Relaxed structures: GeSi5N8

In GeSi5N8, one Si atom in 10 (site 2 of 2) was replaced by Al, In or Sb. All runs used one cell of 28 atoms, in which the atoms and the lattice relaxed.

Al substituting for Si (site 2 of 2) in GeSi5N8 (I-4), 1 in 10, spin-polarized, relaxed in PBE (GPAW):
{"group": "P-4", "cell": {"a": 6.577, "c": 6.662}, "sites": [["Al", "1c", 0.5, 0.5, 0], ["Ge", "2g", 0, 0.5, 0.2458], ["N", "4h", 0.0364, 0.2162, 0.6518], ["N", "4h", 0.0373, 0.2697, 0.0866], ["N", "4h", 0.2288, 0.5337, 0.4085], ["N", "4h", 0.2653, 0.533, 0.838], ["Si", "1b", 0, 0, 0.5], ["Si", "4h", 0.1151, 0.7483, 0.8694], ["Si", "4h", 0.2481, 0.3806, 0.6248]]}

In substituting for Si (site 2 of 2) in GeSi5N8 (I-4), 1 in 10, spin-polarized, relaxed in PBE (GPAW):
{"group": "P-4", "cell": {"a": 6.618, "c": 6.773}, "sites": [["Ge", "2g", 0, 0.5, 0.2406], ["In", "1c", 0.5, 0.5, 0], ["N", "4h", 0.0418, 0.2106, 0.6491], ["N", "4h", 0.0434, 0.2679, 0.0844], ["N", "4h", 0.2302, 0.5322, 0.4024], ["N", "4h", 0.2414, 0.534, 0.8224], ["Si", "1b", 0, 0, 0.5], ["Si", "4h", 0.103, 0.7503, 0.865], ["Si", "4h", 0.245, 0.3788, 0.6166]]}

Sb substituting for Si (site 2 of 2) in GeSi5N8 (I-4), 1 in 10, spin-polarized, relaxed in PBE (GPAW):
{"group": "P-4", "cell": {"a": 6.636, "c": 6.761}, "sites": [["Ge", "2g", 0, 0.5, 0.2403], ["N", "4h", 0.0408, 0.2113, 0.6485], ["N", "4h", 0.0429, 0.2676, 0.0848], ["N", "4h", 0.23, 0.5337, 0.402], ["N", "4h", 0.2409, 0.535, 0.8212], ["Sb", "1c", 0.5, 0.5, 0], ["Si", "1b", 0, 0, 0.5], ["Si", "4h", 0.1026, 0.7533, 0.8657], ["Si", "4h", 0.2441, 0.3776, 0.6141]]}
